Crystal record: Cs3OI (Pm-3m)

Cs3OI was modelled from Na3OI (Pm-3m) by replacing Na by Cs.

Structure relaxed by PBEsol in the program VASP. Also run on that structure: the hybrid HSE06 (Quantum ESPRESSO). Relaxed separately: the machine-learned potential PET-MAD-S 1.6.

Computing times, on virtual CPUs of a shared AMD EPYC server
Method | k-points | One run
PBEsol (VASP) | 5×5×5 | not given
r2SCAN (VASP) | 5×5×5 | not given
LC-ωPBE (VASP) | 3×3×3 | not given
HSE06 (Quantum ESPRESSO) | 3×3×3 | 6.4 min on 4 CPUs
PET-MAD-S 1.6 | n/a | under 1 s on 1 CPU
One run is the wall time to compute the 5-atom cell from scratch, at fixed geometry with those k-points, plus any analysis of its bands, orbitals and charges, which differs between methods.

Spin-orbit coupling is left out of the properties listed below, though the crystal holds I. The formation energy's elemental references include the I2 molecule.

Band gap (eV): PBEsol gives 0.39, HSE06 gives 1.59
Formation energy (eV/atom): PBEsol gives −1.311
Volume per atom (Å³): PBEsol gives 39.20, PET-MAD-S 1.6 gives 39.83
Bulk modulus (GPa): PBEsol gives 17, PET-MAD-S 1.6 gives 18
Harmonic-mean electron mass (m_e): PBEsol gives 0.302
Harmonic-mean hole mass (m_e): PBEsol gives 0.86

In PBEsol the gap is direct; the valence edge is mainly O p. In Quantum ESPRESSO, PBEsol gives a band gap of 0.49 eV. LC-ωPBE typically makes a semiconductor's gap 4.5 eV too wide. The hybrid LC-ωPBE in the program VASP disagrees on the band gap, giving 6.56 eV.

At 0 K, PBEsol finds it unstable, with imaginary vibration at the zone centre (down to 79i cm⁻¹).

data_Cs3OI
_symmetry_space_group_name_H-M 'Pm-3m'
_symmetry_Int_Tables_number 221
_cell_length_a 5.809
_cell_length_b 5.809
_cell_length_c 5.809
_cell_angle_alpha 90
_cell_angle_beta 90
_cell_angle_gamma 90
loop_
_atom_site_label
_atom_site_fract_x
_atom_site_fract_y
_atom_site_fract_z
O1 0.5 0.5 0.5
Cs1 0 0.5 0.5
I1 0 0 0

Cs has 4 I at 4.11 and 2 O at 2.90 Å.